Relaxed structures: CsCd4P3

Films of CsCd4P3 with (11-20) faces were cut to different thicknesses. Each has the bulk's composition, and bare surfaces. The in-plane lattice was held at the bulk's, and all atoms relaxed.

CsCd4P3 (R-3m), relaxed in r2SCAN:
{"group": "R-3m", "cell": {"a": 4.384, "c": 37.95}, "sites": [["Cd", "6c", 0, 0, 0.085], ["Cd", "6c", 0, 0, 0.304], ["Cs", "3b", 0, 0, 0.5], ["P", "3a", 0, 0, 0], ["P", "6c", 0, 0, 0.236]]}

CsCd4P3 (R-3m), relaxed in r2SCAN+D3(BJ)-ATM:
{"group": "R-3m", "cell": {"a": 4.364, "c": 37.665}, "sites": [["Cd", "6c", 0, 0, 0.0848], ["Cd", "6c", 0, 0, 0.304], ["Cs", "3b", 0, 0, 0.5], ["P", "3a", 0, 0, 0], ["P", "6c", 0, 0, 0.2357]]}

The (11-20) surface of CsCd4P3 (R-3m), 4.3 Å film, relaxed in r2SCAN:
16
Lattice="12.9011 0.0332 0 -1.5086 7.4412 0 0 0 15.1723" pbc="T T F"
Cs 6.451 0.017 5.229
P 3.487 2.261 6.078
P 7.905 5.214 6.078
Cd 0.989 1.825 6.664
Cd 10.403 5.65 6.664
P -0.754 3.721 7.035
Cd 8.425 3.246 7.412
Cd 2.968 4.228 7.412
Cd 3.722 0.508 7.76
Cd 7.671 6.967 7.76
P 0 0 8.137
Cd 11.158 1.929 8.509
Cd 0.235 5.546 8.509
P 8.66 1.493 9.094
P 2.733 5.981 9.094
Cs 5.696 3.737 9.943

The (11-20) surface of CsCd4P3 (R-3m), 4.3 Å film, relaxed in PBEsol:
16
Lattice="12.6241 0 0 -1.4952 7.3751 0 0 0 15.1723" pbc="T T F"
Cs 6.312 0 5.29
P 3.452 2.25 6.074
P 7.677 5.125 6.074
Cd 0.981 1.808 6.656
Cd 10.148 5.568 6.656
P -0.748 3.688 7.045
Cd 8.237 3.179 7.409
Cd 2.892 4.196 7.409
Cd 3.64 0.509 7.763
Cd 7.489 6.866 7.763
P 0 0 8.128
Cd 10.896 1.88 8.516
Cd 0.233 5.495 8.516
P 8.425 1.437 9.098
P 2.704 5.938 9.098
Cs 5.564 3.688 9.882

The (11-20) surface of CsCd4P3 (R-3m), 4.3 Å film, relaxed in r2SCAN+D3(BJ)-ATM:
16
Lattice="12.8061 0.0253 0 -1.502 7.4086 0 0 0 15.1723" pbc="T T F"
Cs 6.403 0.013 5.169
P 3.486 2.243 6.07
P 7.818 5.191 6.07
Cd 0.993 1.807 6.671
Cd 10.311 5.627 6.671
P -0.751 3.704 7.013
Cd 8.317 3.224 7.409
Cd 2.987 4.21 7.409
Cd 3.738 0.505 7.763
Cd 7.566 6.928 7.763
P 0 0 8.159
Cd 11.062 1.923 8.501
Cd 0.242 5.511 8.501
P 8.569 1.486 9.102
P 2.735 5.947 9.102
Cs 5.652 3.717 10.003

The (11-20) surface of CsCd4P3 (R-3m), 6.5 Å film, relaxed in r2SCAN:
24
Lattice="12.9011 0.0332 0 -1.5086 7.4412 0 0 0 17.3446" pbc="T T F"
Cs 6.451 0.017 5.961
P 3.242 1.885 6.269
P 8.151 5.589 6.269
P -0.754 3.721 6.539
Cd 0.768 1.598 6.603
Cd 10.624 5.876 6.603
Cd 9.014 3.372 6.973
Cd 2.378 4.103 6.973
P 0 0 8.672
Cd 3.157 0.897 8.672
P 8.688 1.537 8.672
Cd 11.326 2.308 8.672
Cs 5.696 3.737 8.672
Cd 0.067 5.166 8.672
P 2.705 5.937 8.672
Cd 8.236 6.577 8.672
Cd 9.014 3.372 10.371
Cd 2.378 4.103 10.371
Cd 0.768 1.598 10.741
Cd 10.624 5.876 10.741
P -0.754 3.721 10.805
P 3.242 1.885 11.075
P 8.151 5.589 11.075
Cs 6.451 0.017 11.383

The (11-20) surface of CsCd4P3 (R-3m), 6.5 Å film, relaxed in PBEsol:
24
Lattice="12.6241 0 0 -1.4952 7.3751 0 0 0 17.3446" pbc="T T F"
Cs 6.312 0 6.095
P 3.143 1.821 6.293
P 7.986 5.554 6.293
Cd 0.668 1.434 6.431
Cd 10.461 5.941 6.431
P -0.748 3.688 6.489
Cd 8.966 3.39 6.995
Cd 2.162 3.985 6.995
P 0 0 8.672
Cd 2.916 0.833 8.672
P 8.561 1.548 8.672
Cd 11.184 2.267 8.672
Cs 5.564 3.688 8.672
Cd -0.055 5.108 8.672
P 2.568 5.827 8.672
Cd 8.213 6.543 8.672
Cd 8.966 3.39 10.349
Cd 2.162 3.985 10.349
Cd 0.668 1.434 10.913
P -0.748 3.688 10.855
Cd 10.461 5.941 10.913
P 3.143 1.821 11.051
P 7.986 5.554 11.051
Cs 6.312 0 11.25

The (11-20) surface of CsCd4P3 (R-3m), 6.5 Å film, relaxed in r2SCAN+D3(BJ)-ATM:
24
Lattice="12.8061 0.0253 0 -1.502 7.4086 0 0 0 17.3446" pbc="T T F"
Cs 6.403 0.013 5.975
P 3.224 1.871 6.271
P 8.08 5.563 6.271
P -0.751 3.704 6.533
Cd 0.754 1.567 6.578
Cd 10.55 5.867 6.578
Cd 8.971 3.354 6.969
Cd 2.333 4.08 6.969
P 0 0 8.672
Cd 3.116 0.886 8.672
P 8.621 1.528 8.672
Cd 11.252 2.287 8.672
Cs 5.652 3.717 8.672
Cd 0.052 5.147 8.672
P 2.683 5.906 8.672
Cd 8.188 6.548 8.672
Cd 8.971 3.354 10.375
Cd 2.333 4.08 10.375
Cd 0.754 1.567 10.766
P -0.751 3.704 10.812
Cd 10.55 5.867 10.766
P 3.224 1.871 11.073
P 8.08 5.563 11.073
Cs 6.403 0.013 11.369

The (11-20) surface of CsCd4P3 (R-3m), 8.7 Å film, relaxed in r2SCAN:
32
Lattice="12.9011 0.0332 0 -1.5086 7.4412 0 0 0 19.5168" pbc="T T F"
Cs 6.451 0.017 5.948
P 3.185 1.893 6.185
P 8.207 5.581 6.185
Cd 0.719 1.539 6.564
Cd 10.673 5.936 6.564
P -0.754 3.721 6.814
Cd 9.071 3.442 7.091
Cd 2.322 4.032 7.091
Cs 5.696 3.737 8.428
Cd 3.231 0.809 8.517
Cd 8.161 6.665 8.517
P 0 0 8.618
P 8.682 1.611 8.744
P 2.71 5.863 8.744
Cd 11.257 2.214 8.783
Cd 0.136 5.26 8.783
Cd 0.89 1.54 10.734
Cd 10.503 5.935 10.734
P 3.464 2.142 10.772
P 7.928 5.332 10.772
P -0.754 3.721 10.899
Cd 8.916 2.944 10.999
Cd 2.477 4.53 10.999
Cs 6.451 0.017 11.089
Cd 3.076 0.311 12.426
Cd 8.316 7.163 12.426
P 0 0 12.702
Cd 11.428 2.215 12.953
Cd -0.035 5.259 12.953
P 8.962 1.86 13.331
P 2.431 5.614 13.331
Cs 5.696 3.737 13.568

The (11-20) surface of CsCd4P3 (R-3m), 8.7 Å film, relaxed in PBEsol:
32
Lattice="12.6241 0 0 -1.4952 7.3751 0 0 0 19.5168" pbc="T T F"
Cs 6.312 0 6.064
P 3.126 1.848 6.223
P 8.003 5.527 6.223
Cd 0.676 1.475 6.56
Cd 10.453 5.9 6.56
P -0.748 3.688 6.82
Cd 8.903 3.408 7.116
Cd 2.226 3.967 7.116
Cs 5.564 3.688 8.438
Cd 3.126 0.782 8.552
Cd 8.002 6.593 8.552
P 0 0 8.66
P 8.448 1.572 8.742
P 2.681 5.803 8.742
Cd 11.005 2.155 8.792
Cd 0.124 5.22 8.792
Cd 0.872 1.533 10.725
Cd 10.257 5.842 10.725
P 3.429 2.115 10.775
P 7.7 5.26 10.775
P -0.748 3.688 10.857
Cd 8.75 2.906 10.965
Cd 2.379 4.47 10.965
Cs 6.312 0 11.078
Cd 2.973 0.279 12.401
Cd 8.156 7.096 12.401
P 0 0 12.697
Cd 11.201 2.213 12.957
Cd -0.072 5.162 12.957
P 8.75 1.84 13.294
P 2.378 5.535 13.294
Cs 5.564 3.688 13.452

The (11-20) surface of CsCd4P3 (R-3m), 8.7 Å film, relaxed in r2SCAN+D3(BJ)-ATM:
32
Lattice="12.8061 0.0253 0 -1.502 7.4086 0 0 0 19.5168" pbc="T T F"
Cs 6.403 0.013 5.972
P 3.163 1.876 6.19
P 8.141 5.558 6.19
Cd 0.701 1.512 6.553
Cd 10.603 5.922 6.553
P -0.751 3.704 6.817
Cd 9.022 3.424 7.09
Cd 2.282 4.01 7.09
Cs 5.652 3.717 8.421
Cd 3.202 0.804 8.526
Cd 8.102 6.63 8.526
P 0 0 8.631
P 8.603 1.598 8.742
P 2.701 5.836 8.742
Cd 11.171 2.193 8.794
Cd 0.133 5.241 8.794
Cd 0.884 1.537 10.722
Cd 10.42 5.897 10.722
P 3.452 2.132 10.774
P 7.852 5.302 10.774
P -0.751 3.704 10.886
Cd 8.853 2.926 10.991
Cd 2.451 4.508 10.991
Cs 6.403 0.013 11.096
Cd 3.033 0.306 12.426
Cd 8.271 7.128 12.426
P 0 0 12.7
Cd 11.354 2.217 12.963
Cd -0.05 5.216 12.963
P 8.892 1.854 13.327
P 2.412 5.58 13.327
Cs 5.652 3.717 13.545

The (11-20) surface of CsCd4P3 (R-3m), 10.9 Å film, relaxed in r2SCAN:
40
Lattice="12.9011 0.0332 0 -1.5086 7.4412 0 0 0 21.6891" pbc="T T F"
Cs 6.451 0.017 5.913
P 3.126 1.807 6.214
P 8.266 5.667 6.214
Cd 0.662 1.48 6.624
Cd 10.73 5.995 6.624
P -0.754 3.721 6.679
Cd 9.166 3.484 6.995
Cd 2.226 3.991 6.995
Cs 5.696 3.737 8.353
Cd 3.186 0.782 8.577
P 8.716 1.652 8.638
P 2.677 5.822 8.638
Cd 8.207 6.692 8.577
P 0 0 8.799
Cd 11.293 2.267 8.764
Cd 0.1 5.207 8.764
Cs 6.451 0.017 10.845
Cd 0.944 1.563 10.845
P 3.472 2.046 10.845
Cd 8.795 3.016 10.845
P -0.754 3.721 10.845
Cd 2.598 4.459 10.845
P 7.92 5.429 10.845
Cd 10.449 5.912 10.845
P 0 0 12.89
Cd 11.293 2.267 12.926
Cd 0.1 5.207 12.926
Cd 3.186 0.782 13.112
P 8.716 1.652 13.051
P 2.677 5.822 13.051
Cd 8.207 6.692 13.112
Cs 5.696 3.737 13.337
Cd 9.166 3.484 14.695
Cd 2.226 3.991 14.695
P -0.754 3.721 15.01
Cd 0.662 1.48 15.065
Cd 10.73 5.995 15.065
P 3.126 1.807 15.475
P 8.266 5.667 15.475
Cs 6.451 0.017 15.776

The (11-20) surface of CsCd4P3 (R-3m), 10.9 Å film, relaxed in PBEsol:
40
Lattice="12.6241 0 0 -1.4952 7.3751 0 0 0 21.6891" pbc="T T F"
Cs 6.312 0 6.041
P 3.066 1.762 6.26
P 8.063 5.613 6.26
Cd 0.611 1.416 6.611
Cd 10.518 5.959 6.611
P -0.748 3.688 6.682
Cd 8.994 3.454 7.04
Cd 2.135 3.921 7.04
Cs 5.564 3.688 8.387
Cd 3.075 0.749 8.614
Cd 8.054 6.626 8.614
P 8.496 1.618 8.656
P 2.633 5.757 8.656
P 0 0 8.846
Cd 11.057 2.212 8.777
Cd 0.072 5.163 8.777
Cs 6.312 0 10.845
Cd 0.939 1.556 10.845
P 3.452 2.024 10.845
Cd 8.624 2.976 10.845
P -0.748 3.688 10.845
Cd 2.505 4.399 10.845
P 7.677 5.351 10.845
Cd 10.189 5.819 10.845
P 0 0 12.843
Cd 11.057 2.212 12.912
Cd 0.072 5.163 12.912
P 8.496 1.618 13.033
P 2.633 5.757 13.033
Cd 3.075 0.749 13.075
Cd 8.054 6.626 13.075
Cs 5.564 3.688 13.302
Cd 8.994 3.454 14.649
Cd 2.135 3.921 14.649
P -0.748 3.688 15.007
Cd 0.611 1.416 15.078
Cd 10.518 5.959 15.078
P 3.066 1.762 15.429
P 8.063 5.613 15.429
Cs 6.312 0 15.648

The (11-20) surface of CsCd4P3 (R-3m), 10.9 Å film, relaxed in r2SCAN+D3(BJ)-ATM:
40
Lattice="12.8061 0.0253 0 -1.502 7.4086 0 0 0 21.6891" pbc="T T F"
Cs 6.403 0.013 5.94
P 3.105 1.789 6.223
P 8.199 5.645 6.223
Cd 0.642 1.452 6.613
Cd 10.662 5.982 6.613
P -0.751 3.704 6.684
Cd 9.116 3.467 6.999
Cd 2.189 3.967 6.999
Cs 5.652 3.717 8.356
Cd 3.153 0.775 8.588
P 8.642 1.64 8.641
P 2.662 5.793 8.641
Cd 8.151 6.659 8.588
P 0 0 8.816
Cd 11.211 2.245 8.778
Cd 0.093 5.189 8.778
Cs 6.403 0.013 10.845
Cd 0.945 1.558 10.845
P 3.467 2.039 10.845
Cd 8.731 2.996 10.845
P -0.751 3.704 10.845
Cd 2.574 4.437 10.845
P 7.838 5.395 10.845
Cd 10.36 5.876 10.845
P 0 0 12.873
Cd 11.211 2.245 12.912
Cd 0.093 5.189 12.912
P 8.642 1.64 13.048
P 2.662 5.793 13.048
Cd 3.153 0.775 13.101
Cd 8.151 6.659 13.101
Cs 5.652 3.717 13.333
Cd 9.116 3.467 14.69
Cd 2.189 3.967 14.69
P -0.751 3.704 15.005
Cd 0.642 1.452 15.077
Cd 10.662 5.982 15.077
P 3.105 1.789 15.466
P 8.199 5.645 15.466
Cs 6.403 0.013 15.749
